Relaxed structures: SnGeSi

The amount of C in SnGeSi was varied, by putting it in place of one Ge atom in cells of 30 and 12 atoms. In each cell the atoms and the lattice relaxed.

C substituting for Ge in SnGeSi (I-4m2), 10% C, relaxed in r2SCAN:
30
Lattice="-8.1807 4.1083 0 4.0921 8.22 0 -6.1364 -2.0559 -8.7554" pbc="T T T"
Si -6.06 2.065 -8.718
Si -6.107 6.067 -8.696
Si -2.12 6.153 -8.718
Si -10.253 6.26 -8.696
Sn -8.174 1.995 -7.277
Sn -12.279 2.111 -7.277
Sn -8.18 6.163 -7.222
Sn -4.076 2.311 -7.042
Sn -4.104 5.907 -7.042
Ge -4.044 0.07 -5.667
Ge -8.018 4.063 -5.672
Ge -4.136 8.148 -5.667
Ge -8.343 8.264 -5.672
C -4.09 4.109 -5.609
Si -5.768 4.093 -4.557
Si -2.412 4.125 -4.557
Si -10.137 4.109 -4.373
Si -6.224 8.218 -4.373
Si -2.044 8.219 -4.378
Ge -2.075 2.113 -3.155
Ge -6.105 6.105 -3.155
Ge -6.034 2.078 -3.135
Ge -2.146 6.14 -3.135
Ge -6.134 10.273 -3.085
Sn -0.053 6.12 -1.553
Sn -4.035 10.318 -1.553
Sn -4.035 1.981 -1.458
Sn 0 2.055 -1.531
Sn -4.145 6.237 -1.458
Si -4.09 4.109 -0.033

C substituting for Ge in SnGeSi (I-4m2), 10% C, relaxed in PBEsol:
30
Lattice="-8.1621 4.099 0 4.0826 8.2012 0 -6.1223 -2.0511 -8.7211" pbc="T T T"
Si -6.038 2.059 -8.682
Si -6.094 6.045 -8.657
Si -2.123 6.14 -8.682
Si -10.23 6.254 -8.657
Sn -8.155 1.987 -7.253
Sn -12.251 2.111 -7.253
Sn -8.162 6.149 -7.182
Sn -4.064 2.314 -7.006
Sn -4.097 5.885 -7.006
Ge -4.028 0.072 -5.641
Ge -7.988 4.046 -5.642
C -4.081 4.1 -5.59
Ge -4.133 8.127 -5.641
Ge -8.336 8.253 -5.642
Si -5.743 4.081 -4.546
Si -2.419 4.119 -4.546
Si -10.103 4.099 -4.355
Si -6.22 8.199 -4.355
Si -2.039 8.2 -4.364
Ge -2.067 2.115 -3.152
Ge -6.095 6.084 -3.152
Ge -6.012 2.075 -3.128
Ge -2.149 6.125 -3.128
Ge -6.12 10.25 -3.072
Sn -4.019 1.966 -1.451
Sn 0 2.05 -1.526
Sn -0.059 6.102 -1.55
Sn -4.143 6.233 -1.451
Sn -4.019 10.299 -1.55
Si -4.081 4.1 -0.042

C substituting for Ge in SnGeSi (I-4m2), 10% C, relaxed in HSE06:
30
Lattice="-8.173 4.1071 0 4.0878 8.2169 0 -6.1304 -2.0549 -8.7503" pbc="T T T"
Si -6.052 2.066 -8.712
Si -6.1 6.062 -8.69
Si -2.121 6.15 -8.712
Si -10.246 6.26 -8.69
Sn -8.165 1.992 -7.275
Sn -12.268 2.113 -7.275
Sn -8.173 6.161 -7.221
Sn -4.072 2.317 -7.035
Sn -4.101 5.898 -7.035
Ge -4.039 0.072 -5.667
Ge -8.008 4.061 -5.675
Ge -4.134 8.143 -5.667
Ge -8.337 8.261 -5.675
C -4.086 4.108 -5.616
Si -5.759 4.091 -4.558
Si -2.414 4.124 -4.558
Si -10.125 4.108 -4.37
Si -6.221 8.214 -4.37
Si -2.042 8.216 -4.376
Ge -6.026 2.078 -3.13
Ge -2.074 2.113 -3.149
Ge -6.099 6.102 -3.149
Ge -2.146 6.137 -3.13
Ge -6.129 10.27 -3.079
Sn -4.031 1.979 -1.453
Sn 0 2.054 -1.526
Sn -0.054 6.116 -1.55
Sn -4.141 6.236 -1.453
Sn -4.031 10.316 -1.55
Si -4.086 4.108 -0.032

C substituting for Ge in SnGeSi (I-4m2), 25% C, relaxed in r2SCAN:
12
Lattice="-4.0056 -4.051 0 -4.0047 4.0501 0 2.0023 -2.025 -8.5415" pbc="T T T"
Si -2.002 2.025 -8.386
Sn -0.036 -2.238 -6.887
Sn -3.97 -1.813 -6.887
C -4.005 0 -5.484
Ge 0 0 -5.504
Si -5.7 0.007 -4.439
Si -2.31 -0.008 -4.439
Ge -2.002 2.025 -3.183
Ge -2.003 -2.025 -3.077
Sn -4.077 -2.117 -1.48
Sn -3.933 2.116 -1.48
Si -4.005 0 -0.002

C substituting for Ge in SnGeSi (I-4m2), 25% C, relaxed in PBEsol:
12
Lattice="-4.002 -4.0448 0 -3.9987 4.0415 0 1.9994 -2.0208 -8.4905" pbc="T T T"
Si -1.999 2.021 -8.319
Sn -0.046 -2.232 -6.833
Sn -3.956 -1.813 -6.833
C -4 -0.002 -5.461
Ge 0 0 -5.436
Si -5.678 0.008 -4.425
Si -2.322 -0.011 -4.425
Ge -1.999 2.021 -3.185
Ge -2.001 -2.022 -3.068
Sn -4.078 -2.125 -1.473
Sn -3.923 2.121 -1.473
Si -4 -0.002 -0.012

C substituting for Ge in SnGeSi (I-4m2), 25% C, relaxed in HSE06:
12
Lattice="-3.9939 -4.0411 0 -4.0029 4.05 0 2.0015 -2.025 -8.5281" pbc="T T T"
Si -2.001 2.025 -8.368
Sn -0.034 -2.245 -6.88
Sn -3.96 -1.796 -6.88
C -3.998 0.004 -5.478
Ge 0 0 -5.513
Si -5.689 0.015 -4.43
Si -2.308 -0.006 -4.43
Ge -2.001 2.025 -3.17
Ge -1.997 -2.021 -3.063
Sn -4.07 -2.115 -1.476
Sn -3.927 2.123 -1.476
Si -3.998 0.004 -0.003
